Relaxed structures: Mn3Sn

The crystal structure of Mn3Sn was changed from P63/mmc to Pm-3n or Fm-3m. The composition was held, and the atoms and the lattice relaxed within each structure's symmetry.

Mn3Sn (P63/mmc), spin-polarized, relaxed in r2SCAN (our DFT code):
{"group": "P6_3/mmc", "cell": {"a": 5.754, "c": 4.602}, "sites": [["Mn", "6h", 0.1633, 0.3266, 0.75], ["Sn", "2c", "1/3", "2/3", 0.25]]}

Mn3Sn (P63/mmc), spin-polarized, relaxed in BEEF-vdW (VASP):
{"group": "P6_3/mmc", "cell": {"a": 5.616, "c": 4.526}, "sites": [["Mn", "6h", 0.1621, 0.3242, 0.75], ["Sn", "2c", "1/3", "2/3", 0.25]]}

Mn3Sn (P63/mmc), spin-polarized, relaxed in r2SCAN+rVV10 (our DFT code):
{"group": "P6_3/mmc", "cell": {"a": 5.714, "c": 4.576}, "sites": [["Mn", "6h", 0.1635, 0.3269, 0.75], ["Sn", "2c", "1/3", "2/3", 0.25]]}

Mn3Sn (Pm-3n), spin-polarized, not the ground state, relaxed in r2SCAN (our DFT code):
{"group": "Pm-3n", "cell": {"a": 5.127}, "sites": [["Mn", "6c", 0, 0.5, 0.25], ["Sn", "2a", 0, 0, 0]]}

Mn3Sn (Pm-3n), spin-polarized, not the ground state, relaxed in PBEsol (our DFT code):
{"group": "Pm-3n", "cell": {"a": 4.713}, "sites": [["Mn", "6c", 0, 0.5, 0.25], ["Sn", "2a", 0, 0, 0]]}

Mn3Sn (Pm-3n), spin-polarized, not the ground state, relaxed in BEEF-vdW (VASP):
{"group": "Pm-3n", "cell": {"a": 5.09}, "sites": [["Mn", "6c", 0, 0.5, 0.25], ["Sn", "2a", 0, 0, 0]]}

Mn3Sn (Pm-3n), spin-polarized, not the ground state, relaxed in r2SCAN+rVV10 (our DFT code):
{"group": "Pm-3n", "cell": {"a": 5.104}, "sites": [["Mn", "6c", 0, 0.5, 0.25], ["Sn", "2a", 0, 0, 0]]}

Mn3Sn (Fm-3m), spin-polarized, not the ground state, relaxed in r2SCAN (our DFT code):
{"group": "Fm-3m", "cell": {"a": 6.384}, "sites": [["Mn", "4a", 0, 0, 0], ["Mn", "8c", 0.25, 0.25, 0.25], ["Sn", "4b", 0, 0, 0.5]]}

Mn3Sn (Fm-3m), spin-polarized, not the ground state, relaxed in BEEF-vdW (VASP):
{"group": "Fm-3m", "cell": {"a": 6.153}, "sites": [["Mn", "4a", 0, 0, 0], ["Mn", "8c", 0.25, 0.25, 0.25], ["Sn", "4b", 0, 0, 0.5]]}

Mn3Sn (Fm-3m), spin-polarized, not the ground state, relaxed in r2SCAN+rVV10 (our DFT code):
{"group": "Fm-3m", "cell": {"a": 6.353}, "sites": [["Mn", "4a", 0, 0, 0], ["Mn", "8c", 0.25, 0.25, 0.25], ["Sn", "4b", 0, 0, 0.5]]}
